Sm2TiAlO6 (P4/mmm)

Sm2TiAlO6 was built from La2TiVO6 (P4/mmm; itself made from LaTiO3 by substitution) by replacing V by Al, then replacing La by Sm.

How was it computed?
VASP relaxed the cell in PBE, with PBE PAW potentials (O, Al, Ti_sv, Sm), a 520 eV cutoff, Gaussian smearing of 0.1 eV. A copy was also relaxed with the machine-learned potential SevenNet-l3i5.

Computing times, on virtual CPUs of a shared server
Method | k-points | One run
PBE (VASP) | 8×8×4 | 3.8 min on 6 CPUs
SevenNet-l3i5 | n/a | under 1 s on 1 CPU
One run is the wall time to compute the 10-atom cell from scratch, at fixed geometry with those k-points, plus any analysis of its bands, orbitals and charges, which differs between methods.

A machine-learned potential finds that this structure, once disturbed, distorts and gains at least 118 meV per atom. The density of states is a broadened average over interpolated bands, and can be 20% or more from the value at the Fermi level itself. PBE often misses the gap of magnetic compounds like this one. PBE: Without U the 4f levels lie too near the Fermi level. The spins were started parallel, and another order may lie lower.

Where are the atoms?
The crystal is tetragonal, P4/mmm (No. 123), with a = 3.861 Å, c = 7.670 Å. Its sites are O 2h (1/2, 1/2, 0.254), 2f (0, 1/2, 0), 2e (0, 1/2, 1/2); Ti 1c (1/2, 1/2, 0); Al 1d (1/2, 1/2, 1/2); Sm 2g (0, 0, 0.266).

What does the calculation predict?
Property | Method and value
Formation energy (eV/atom) | PBE gives −3.163, SevenNet-l3i5 gives −3.115
Spin moment per atom (μB) | PBE gives 1.10
Volume per atom (Å³) | PBE gives 11.44, SevenNet-l3i5 gives 11.28
Density of states at E_F (states/eV per atom) | PBE gives 1.48

It has no band gap in PBE, and the states at the Fermi level are mainly Sm f.

What is known of its stability?
At 0 K, SevenNet-l3i5 finds it unstable, with imaginary vibration at the zone centre (down to 62i cm⁻¹).